Triclinic Au2InAlS2Se2 from first principles

This crystal was modelled from Cu2InAlS2Se2 (P1) by replacing Cu by Au.

We optimised the atoms and lattice with plane-wave HSE06 in our DFT code. We then ran r2SCAN+SOC (our DFT code) on the result. For comparison we relaxed it with r2SCAN (our DFT code).

Computing times, on virtual CPUs of a shared AMD EPYC server
Method | k-points | One run
HSE06 (our DFT code) | 4×4×3 | 1.8 min on 2 CPUs
r2SCAN (our DFT code) | 6×6×5 | 3.9 min on 1 CPU
r2SCAN+SOC (our DFT code) | 6×6×5 | 3.2 min on 4 CPUs
TM (VASP) | 6×6×5 | not given
HISS (our DFT code) | 3×3×3 | 2.3 min on 1 CPU
One run is the wall time to compute the 8-atom cell from scratch, at fixed geometry with those k-points, plus any analysis of its bands, orbitals and charges, which differs between methods. Semilocal runs correct the energies, forces and stresses of HSE06 (our DFT code) and HISS (our DFT code) for a coarse k-mesh, and a single run's time leaves them out.

An atom moved by 0.9 Å as the cell relaxed, so its bonds may not be those that it was built with. The formation energy's elemental references include the S8 molecule.

The crystal is triclinic (P1). Its primitive cell in POSCAR format:
Au2InAlS2Se2
1.0
6.1767 -0.0332 -0.0377
-0.0336 6.0175 -0.027
-3.0639 -3.011 5.4271
Al S Au Se In
1 2 2 2 1
Direct
0.4839 0.5335 0.0043
0.388 0.8961 0.208
0.6137 0.5908 0.7552
0.8102 0.0298 0.0039
0.4212 0.7491 0.4776
0.1562 0.1624 0.7733
0.8742 0.4794 0.2788
0.7792 0.2601 0.4981

At 0 K, HSE06 finds no imaginary vibration at the zone centre.

Method | Band gap (eV) | Formation energy (eV/atom) | Volume per atom (Å³) | Harmonic-mean electron mass (m_e)
HSE06 | 2.54 | −0.542 | 25.06 | n/a
r2SCAN | 1.97 | −0.562 | 24.65 | 0.682
r2SCAN+SOC | 1.94 | n/a | n/a | 0.619

In HSE06 the gap is indirect. Local-orbital rev-vdW-DF2 in the program CP2K disagrees on the band gap, giving 1.14 eV. TM in the program VASP disagrees on the formation energy, giving −0.397 eV/atom.